Relaxed structures: SnGe2Si5

Biaxial strain was applied to SnGe2Si5 in the (0001) plane. Positive strain is tensile. Indices refer to the conventional cell of the ordered crystal (P3m1). The atoms and the rest of the lattice relaxed, so that the only stress is the imposed one.

SnGe2Si5 (P3m1), relaxed in revTPSS (VASP):
{"group": "P3m1", "cell": {"a": 3.931, "c": 13.058}, "sites": [["Ge", "1b", "1/3", "2/3", 0.4223], ["Ge", "1b", "1/3", "2/3", 0.6074], ["Si", "1a", 0, 0, 0.1364], ["Si", "1b", "1/3", "2/3", 0.0821], ["Si", "1b", "1/3", "2/3", 0.9027], ["Si", "1c", "2/3", "1/3", 0.667], ["Si", "1c", "2/3", "1/3", 0.8476], ["Sn", "1a", 0, 0, 0.3345]]}

SnGe2Si5 (P3m1), relaxed in rev-vdW-DF2 (CP2K):
{"group": "P3m1", "cell": {"a": 3.989, "c": 13.243}, "sites": [["Ge", "1b", "1/3", "2/3", 0.4209], ["Ge", "1b", "1/3", "2/3", 0.6078], ["Si", "1a", 0, 0, 0.1362], ["Si", "1b", "1/3", "2/3", 0.0815], ["Si", "1b", "1/3", "2/3", 0.9031], ["Si", "1c", "2/3", "1/3", 0.6679], ["Si", "1c", "2/3", "1/3", 0.8477], ["Sn", "1a", 0, 0, 0.335]]}

SnGe2Si5 (P3m1), -1.6% biaxial strain in the (0001) plane, relaxed in r2SCAN (VASP):
{"group": "P3m1", "cell": {"a": 3.902, "c": 13.205}, "sites": [["Ge", "1b", "1/3", "2/3", 0.4216], ["Ge", "1b", "1/3", "2/3", 0.6056], ["Si", "1a", 0, 0, 0.1388], ["Si", "1b", "1/3", "2/3", 0.0821], ["Si", "1b", "1/3", "2/3", 0.9038], ["Si", "1c", "2/3", "1/3", 0.6667], ["Si", "1c", "2/3", "1/3", 0.8462], ["Sn", "1a", 0, 0, 0.3353]]}

SnGe2Si5 (P3m1), -1.6% biaxial strain in the (0001) plane, relaxed in PBEsol (VASP):
{"group": "P3m1", "cell": {"a": 3.892, "c": 13.206}, "sites": [["Ge", "1b", "1/3", "2/3", 0.4224], ["Ge", "1b", "1/3", "2/3", 0.6064], ["Si", "1a", 0, 0, 0.1379], ["Si", "1b", "1/3", "2/3", 0.0817], ["Si", "1b", "1/3", "2/3", 0.9036], ["Si", "1c", "2/3", "1/3", 0.6675], ["Si", "1c", "2/3", "1/3", 0.8467], ["Sn", "1a", 0, 0, 0.3338]]}

SnGe2Si5 (P3m1), -1.6% biaxial strain in the (0001) plane, relaxed in revTPSS (VASP):
{"group": "P3m1", "cell": {"a": 3.869, "c": 13.169}, "sites": [["Ge", "1b", "1/3", "2/3", 0.4234], ["Ge", "1b", "1/3", "2/3", 0.6067], ["Si", "1a", 0, 0, 0.1373], ["Si", "1b", "1/3", "2/3", 0.0814], ["Si", "1b", "1/3", "2/3", 0.9035], ["Si", "1c", "2/3", "1/3", 0.6678], ["Si", "1c", "2/3", "1/3", 0.8466], ["Sn", "1a", 0, 0, 0.3332]]}

SnGe2Si5 (P3m1), -1.6% biaxial strain in the (0001) plane, relaxed in rev-vdW-DF2 (CP2K):
{"group": "P3m1", "cell": {"a": 3.923, "c": 13.35}, "sites": [["Ge", "1b", "1/3", "2/3", 0.4223], ["Ge", "1b", "1/3", "2/3", 0.6076], ["Si", "1a", 0, 0, 0.1364], ["Si", "1b", "1/3", "2/3", 0.0806], ["Si", "1b", "1/3", "2/3", 0.9037], ["Si", "1c", "2/3", "1/3", 0.6691], ["Si", "1c", "2/3", "1/3", 0.8471], ["Sn", "1a", 0, 0, 0.3332]]}

SnGe2Si5 (P3m1), -0.8% biaxial strain in the (0001) plane, relaxed in r2SCAN (VASP):
{"group": "P3m1", "cell": {"a": 3.934, "c": 13.158}, "sites": [["Ge", "1b", "1/3", "2/3", 0.4208], ["Ge", "1b", "1/3", "2/3", 0.6056], ["Si", "1a", 0, 0, 0.1387], ["Si", "1b", "1/3", "2/3", 0.0826], ["Si", "1b", "1/3", "2/3", 0.9036], ["Si", "1c", "2/3", "1/3", 0.6661], ["Si", "1c", "2/3", "1/3", 0.8465], ["Sn", "1a", 0, 0, 0.3362]]}

SnGe2Si5 (P3m1), -0.8% biaxial strain in the (0001) plane, relaxed in PBEsol (VASP):
{"group": "P3m1", "cell": {"a": 3.924, "c": 13.151}, "sites": [["Ge", "1b", "1/3", "2/3", 0.4218], ["Ge", "1b", "1/3", "2/3", 0.6067], ["Si", "1a", 0, 0, 0.1375], ["Si", "1b", "1/3", "2/3", 0.0821], ["Si", "1b", "1/3", "2/3", 0.9032], ["Si", "1c", "2/3", "1/3", 0.667], ["Si", "1c", "2/3", "1/3", 0.8472], ["Sn", "1a", 0, 0, 0.3345]]}

SnGe2Si5 (P3m1), -0.8% biaxial strain in the (0001) plane, relaxed in revTPSS (VASP):
{"group": "P3m1", "cell": {"a": 3.9, "c": 13.112}, "sites": [["Ge", "1b", "1/3", "2/3", 0.4229], ["Ge", "1b", "1/3", "2/3", 0.6072], ["Si", "1a", 0, 0, 0.1368], ["Si", "1b", "1/3", "2/3", 0.0817], ["Si", "1b", "1/3", "2/3", 0.903], ["Si", "1c", "2/3", "1/3", 0.6674], ["Si", "1c", "2/3", "1/3", 0.8471], ["Sn", "1a", 0, 0, 0.3338]]}

SnGe2Si5 (P3m1), -0.8% biaxial strain in the (0001) plane, relaxed in rev-vdW-DF2 (CP2K):
{"group": "P3m1", "cell": {"a": 3.955, "c": 13.296}, "sites": [["Ge", "1b", "1/3", "2/3", 0.4216], ["Ge", "1b", "1/3", "2/3", 0.6077], ["Si", "1a", 0, 0, 0.1362], ["Si", "1b", "1/3", "2/3", 0.081], ["Si", "1b", "1/3", "2/3", 0.9034], ["Si", "1c", "2/3", "1/3", 0.6686], ["Si", "1c", "2/3", "1/3", 0.8474], ["Sn", "1a", 0, 0, 0.3341]]}

SnGe2Si5 (P3m1), +0.8% biaxial strain in the (0001) plane, relaxed in r2SCAN (VASP):
{"group": "P3m1", "cell": {"a": 3.997, "c": 13.08}, "sites": [["Ge", "1b", "1/3", "2/3", 0.4194], ["Ge", "1b", "1/3", "2/3", 0.6056], ["Si", "1a", 0, 0, 0.1386], ["Si", "1b", "1/3", "2/3", 0.0834], ["Si", "1b", "1/3", "2/3", 0.9032], ["Si", "1c", "2/3", "1/3", 0.6651], ["Si", "1c", "2/3", "1/3", 0.8469], ["Sn", "1a", 0, 0, 0.3378]]}

SnGe2Si5 (P3m1), +0.8% biaxial strain in the (0001) plane, relaxed in PBEsol (VASP):
{"group": "P3m1", "cell": {"a": 3.987, "c": 13.054}, "sites": [["Ge", "1b", "1/3", "2/3", 0.4203], ["Ge", "1b", "1/3", "2/3", 0.6069], ["Si", "1a", 0, 0, 0.1372], ["Si", "1b", "1/3", "2/3", 0.083], ["Si", "1b", "1/3", "2/3", 0.9027], ["Si", "1c", "2/3", "1/3", 0.666], ["Si", "1c", "2/3", "1/3", 0.8478], ["Sn", "1a", 0, 0, 0.3361]]}

SnGe2Si5 (P3m1), +0.8% biaxial strain in the (0001) plane, relaxed in revTPSS (VASP):
{"group": "P3m1", "cell": {"a": 3.963, "c": 13.008}, "sites": [["Ge", "1b", "1/3", "2/3", 0.4215], ["Ge", "1b", "1/3", "2/3", 0.6075], ["Si", "1a", 0, 0, 0.1363], ["Si", "1b", "1/3", "2/3", 0.0826], ["Si", "1b", "1/3", "2/3", 0.9024], ["Si", "1c", "2/3", "1/3", 0.6664], ["Si", "1c", "2/3", "1/3", 0.8479], ["Sn", "1a", 0, 0, 0.3354]]}

SnGe2Si5 (P3m1), +0.8% biaxial strain in the (0001) plane, relaxed in rev-vdW-DF2 (CP2K):
{"group": "P3m1", "cell": {"a": 4.019, "c": 13.201}, "sites": [["Ge", "1b", "1/3", "2/3", 0.4202], ["Ge", "1b", "1/3", "2/3", 0.6078], ["Si", "1a", 0, 0, 0.1361], ["Si", "1b", "1/3", "2/3", 0.0818], ["Si", "1b", "1/3", "2/3", 0.9029], ["Si", "1c", "2/3", "1/3", 0.6674], ["Si", "1c", "2/3", "1/3", 0.848], ["Sn", "1a", 0, 0, 0.3358]]}

SnGe2Si5 (P3m1), +1.6% biaxial strain in the (0001) plane, relaxed in r2SCAN (VASP):
{"group": "P3m1", "cell": {"a": 4.029, "c": 13.044}, "sites": [["Ge", "1b", "1/3", "2/3", 0.4187], ["Ge", "1b", "1/3", "2/3", 0.6057], ["Si", "1a", 0, 0, 0.1385], ["Si", "1b", "1/3", "2/3", 0.0837], ["Si", "1b", "1/3", "2/3", 0.9031], ["Si", "1c", "2/3", "1/3", 0.6647], ["Si", "1c", "2/3", "1/3", 0.8471], ["Sn", "1a", 0, 0, 0.3385]]}

SnGe2Si5 (P3m1), +1.6% biaxial strain in the (0001) plane, relaxed in PBEsol (VASP):
{"group": "P3m1", "cell": {"a": 4.019, "c": 13.011}, "sites": [["Ge", "1b", "1/3", "2/3", 0.4196], ["Ge", "1b", "1/3", "2/3", 0.607], ["Si", "1a", 0, 0, 0.1371], ["Si", "1b", "1/3", "2/3", 0.0833], ["Si", "1b", "1/3", "2/3", 0.9024], ["Si", "1c", "2/3", "1/3", 0.6655], ["Si", "1c", "2/3", "1/3", 0.8481], ["Sn", "1a", 0, 0, 0.337]]}

SnGe2Si5 (P3m1), +1.6% biaxial strain in the (0001) plane, relaxed in revTPSS (VASP):
{"group": "P3m1", "cell": {"a": 3.995, "c": 12.964}, "sites": [["Ge", "1b", "1/3", "2/3", 0.4206], ["Ge", "1b", "1/3", "2/3", 0.6075], ["Si", "1a", 0, 0, 0.1362], ["Si", "1b", "1/3", "2/3", 0.0831], ["Si", "1b", "1/3", "2/3", 0.9023], ["Si", "1c", "2/3", "1/3", 0.6659], ["Si", "1c", "2/3", "1/3", 0.8482], ["Sn", "1a", 0, 0, 0.3362]]}

SnGe2Si5 (P3m1), +1.6% biaxial strain in the (0001) plane, relaxed in rev-vdW-DF2 (CP2K):
{"group": "P3m1", "cell": {"a": 4.051, "c": 13.162}, "sites": [["Ge", "1b", "1/3", "2/3", 0.4195], ["Ge", "1b", "1/3", "2/3", 0.6078], ["Si", "1a", 0, 0, 0.1361], ["Si", "1b", "1/3", "2/3", 0.0822], ["Si", "1b", "1/3", "2/3", 0.9028], ["Si", "1c", "2/3", "1/3", 0.6669], ["Si", "1c", "2/3", "1/3", 0.8482], ["Sn", "1a", 0, 0, 0.3366]]}

SnGe2Si5 (P3m1), +1.6% biaxial strain in the (0001) plane, other dimensions held, relaxed in r2SCAN (VASP):
{"group": "P3m1", "cell": {"a": 4.029, "c": 13.116}, "sites": [["Ge", "1b", "1/3", "2/3", 0.4188], ["Ge", "1b", "1/3", "2/3", 0.6055], ["Si", "1a", 0, 0, 0.1387], ["Si", "1b", "1/3", "2/3", 0.0835], ["Si", "1b", "1/3", "2/3", 0.9032], ["Si", "1c", "2/3", "1/3", 0.6649], ["Si", "1c", "2/3", "1/3", 0.8469], ["Sn", "1a", 0, 0, 0.3384]]}

SnGe2Si5 (P3m1), +1.6% biaxial strain in the (0001) plane, other dimensions held, relaxed in PBEsol (VASP):
{"group": "P3m1", "cell": {"a": 4.019, "c": 13.095}, "sites": [["Ge", "1b", "1/3", "2/3", 0.4198], ["Ge", "1b", "1/3", "2/3", 0.6068], ["Si", "1a", 0, 0, 0.1374], ["Si", "1b", "1/3", "2/3", 0.0831], ["Si", "1b", "1/3", "2/3", 0.9026], ["Si", "1c", "2/3", "1/3", 0.6657], ["Si", "1c", "2/3", "1/3", 0.8478], ["Sn", "1a", 0, 0, 0.3368]]}

SnGe2Si5 (P3m1), +1.6% biaxial strain in the (0001) plane, other dimensions held, relaxed in revTPSS (VASP):
{"group": "P3m1", "cell": {"a": 3.995, "c": 13.061}, "sites": [["Ge", "1b", "1/3", "2/3", 0.4208], ["Ge", "1b", "1/3", "2/3", 0.6073], ["Si", "1a", 0, 0, 0.1366], ["Si", "1b", "1/3", "2/3", 0.0827], ["Si", "1b", "1/3", "2/3", 0.9025], ["Si", "1c", "2/3", "1/3", 0.6662], ["Si", "1c", "2/3", "1/3", 0.8479], ["Sn", "1a", 0, 0, 0.3361]]}

SnGe2Si5 (P3m1), +1.6% biaxial strain in the (0001) plane, other dimensions held, relaxed in rev-vdW-DF2 (CP2K):
{"group": "P3m1", "cell": {"a": 4.051, "c": 13.248}, "sites": [["Ge", "1b", "1/3", "2/3", 0.4197], ["Ge", "1b", "1/3", "2/3", 0.6077], ["Si", "1a", 0, 0, 0.1362], ["Si", "1b", "1/3", "2/3", 0.0819], ["Si", "1b", "1/3", "2/3", 0.9029], ["Si", "1c", "2/3", "1/3", 0.6672], ["Si", "1c", "2/3", "1/3", 0.8479], ["Sn", "1a", 0, 0, 0.3364]]}
